Relaxed structures: Fe2Si8As3P5

In Fe2Si8As3P5, a fraction x of the Si atoms was replaced by Ge. Every composition used one cell of 18 atoms with 8 of these sites, and the atoms and the lattice relaxed.

Fe2Si8As3P5 (P1), relaxed in r2SCAN (VASP):
18
Lattice="-3.0517 5.2992 0.0012 2.6803 0.2827 -5.7042 -6.8458 -5.3168 -0.0029" pbc="T T T"
Fe -0.37 5.57 -5.694
P -3.103 2.404 -5.053
As -4.946 -2.895 -4.996
Si -1.852 4.317 -4.486
Si -3.792 -0.864 -4.425
P -5.748 0.29 -3.931
As -0.785 0.268 -3.929
Si -4.498 2.016 -3.309
Si -6.342 -3.297 -3.153
P -2.871 -1.728 -2.471
P -0.955 3.587 -2.48
Si -1.495 -0.106 -1.67
Si -6.492 -0.029 -1.736
P -5.342 -4.047 -1.29
As -3.457 1.272 -1.339
Si -4.299 -2.057 -0.659
Si -2.36 3.296 -0.672
Fe -5.046 0.013 -0.012

Fe2Si8As3P5 (P1), relaxed in PBEsol (GPAW):
18
Lattice="-3.0476 5.2708 0.0064 2.6752 0.2746 -5.692 -6.8179 -5.2774 -0.0015" pbc="T T T"
Fe -7.178 0.269 -5.675
P -3.067 2.379 -5.062
As -4.9 -2.882 -4.993
Si -1.835 4.297 -4.484
Si -3.767 -0.84 -4.412
P -5.744 0.283 -3.931
As -0.792 0.251 -3.931
Si -4.478 2.018 -3.312
Si -6.306 -3.269 -3.143
P -2.875 -1.723 -2.455
P -0.967 3.563 -2.468
Si -1.479 -0.105 -1.655
Si -6.462 -0.012 -1.72
P -5.335 -4.037 -1.262
As -3.457 1.253 -1.328
Si -2.367 3.28 -0.658
Si -4.305 -2.035 -0.641
Fe -5.022 0.034 -0.007

Fe2Si8As3P5 (P1), relaxed in PBEsol+U (VASP):
18
Lattice="-3.04 5.2791 0.0037 2.6693 0.2785 -5.6866 -6.8247 -5.2996 -0.0093" pbc="T T T"
Fe -7.176 0.265 -5.679
P -3.079 2.384 -5.055
As -4.912 -2.897 -4.996
Si -1.843 4.296 -4.476
Si -3.781 -0.854 -4.409
P -5.748 0.278 -3.93
As -0.796 0.257 -3.927
Si -4.484 2.008 -3.313
Si -6.317 -3.29 -3.152
P -2.874 -1.725 -2.459
P -0.96 3.571 -2.468
Si -1.482 -0.108 -1.66
Si -6.469 -0.026 -1.735
P -5.334 -4.048 -1.278
As -3.453 1.257 -1.331
Si -4.298 -2.057 -0.652
Si -2.359 3.283 -0.661
Fe -5.017 0.032 -0.01

Fe2Si7GeAs3P5 (P1), relaxed in PBEsol (GPAW):
18
Lattice="-3.0579 5.2868 0.0141 2.688 0.2694 -5.7153 -6.833 -5.2889 0.0014" pbc="T T T"
Fe -7.189 0.265 -5.685
P -3.037 2.387 -5.137
As -4.898 -2.896 -4.997
Si -1.832 4.304 -4.502
Si -3.784 -0.838 -4.429
P -5.771 0.249 -3.941
As -0.791 0.235 -3.941
Ge -4.474 2.055 -3.322
Si -6.321 -3.286 -3.15
P -0.976 3.557 -2.474
P -2.921 -1.675 -2.449
Si -1.481 -0.099 -1.652
Si -6.481 -0.025 -1.725
P -5.345 -4.054 -1.266
As -3.444 1.257 -1.284
Si -4.32 -2.042 -0.646
Si -2.364 3.292 -0.639
Fe -5.036 0.032 -0.004

Fe2Si3Ge5As3P5 (P1), relaxed in PBEsol (GPAW):
18
Lattice="-3.1056 5.3708 0.0273 2.73 0.2597 -5.8078 -6.8976 -5.3485 0.0096" pbc="T T T"
Fe -4.179 -5.065 -5.783
Fe -2.351 0.338 -5.748
As -4.867 -2.925 -5.095
P -3.016 2.408 -5.143
Si -1.878 4.389 -4.562
Si -3.8 -0.835 -4.474
As -0.804 0.216 -3.99
P -5.811 0.272 -4.038
Ge -4.509 2.073 -3.361
Ge -6.362 -3.293 -3.221
P -1.03 3.631 -2.56
P -2.914 -1.716 -2.506
Si -1.508 -0.102 -1.683
Ge -6.56 0.014 -1.736
As -3.506 1.221 -1.305
P -5.45 -4.115 -1.246
Ge -4.364 -2.074 -0.606
Ge -2.421 3.322 -0.65

Fe2Si3Ge5As3P5 (P1), relaxed in PBEsol+U (VASP):
18
Lattice="-3.1079 5.4093 0.0243 2.7254 0.2611 -5.8162 -6.9169 -5.395 -0.0058" pbc="T T T"
Fe -4.197 -5.104 -5.806
Fe -2.358 0.336 -5.763
As -4.895 -2.945 -5.116
P -3.041 2.44 -5.145
Si -1.902 4.414 -4.561
Si -3.834 -0.856 -4.479
As -0.808 0.222 -3.987
P -5.832 0.272 -4.05
Ge -4.53 2.07 -3.37
Ge -6.388 -3.33 -3.246
P -1.029 3.658 -2.572
P -2.915 -1.724 -2.523
Ge -6.584 -0.004 -1.762
Si -1.518 -0.107 -1.699
P -5.455 -4.145 -1.276
As -3.504 1.23 -1.317
Ge -2.421 3.34 -0.661
Ge -4.365 -2.109 -0.626

Fe2SiGe7As3P5 (P1), relaxed in PBEsol (GPAW):
18
Lattice="-3.1333 5.394 0.0203 2.7495 0.2656 -5.8494 -6.9632 -5.3737 0.0064" pbc="T T T"
Fe -7.332 0.306 -5.775
Fe -2.353 0.372 -5.827
P -3.042 2.429 -5.192
As -4.961 -2.976 -5.134
Si -1.878 4.401 -4.588
Ge -3.854 -0.843 -4.519
As -0.786 0.223 -4.074
P -5.91 0.31 -4.058
Ge -4.556 2.086 -3.41
Ge -6.429 -3.32 -3.229
P -1.032 3.648 -2.568
P -2.951 -1.777 -2.517
Ge -6.624 0.028 -1.758
Ge -1.522 -0.097 -1.706
As -3.572 1.263 -1.336
P -5.498 -4.134 -1.237
Ge -4.391 -2.08 -0.618
Ge -2.44 3.333 -0.649

Fe2Ge8As3P5 (P1), relaxed in PBEsol (GPAW):
18
Lattice="-3.1418 5.4109 0.0124 2.7635 0.2789 -5.8651 -7.0055 -5.4043 0.014" pbc="T T T"
Fe -4.192 -5.078 -5.828
Fe -2.376 0.374 -5.848
P -3.108 2.402 -5.221
As -4.981 -2.982 -5.144
Ge -1.895 4.416 -4.607
Ge -3.873 -0.847 -4.529
P -5.932 0.31 -4.072
As -0.837 0.267 -4.078
Ge -4.585 2.084 -3.405
Ge -6.455 -3.348 -3.24
P -2.957 -1.771 -2.517
P -0.995 3.641 -2.537
Ge -6.654 0.016 -1.767
Ge -1.527 -0.077 -1.712
P -5.521 -4.163 -1.252
As -3.591 1.271 -1.325
Ge -2.431 3.348 -0.652
Ge -4.425 -2.1 -0.631
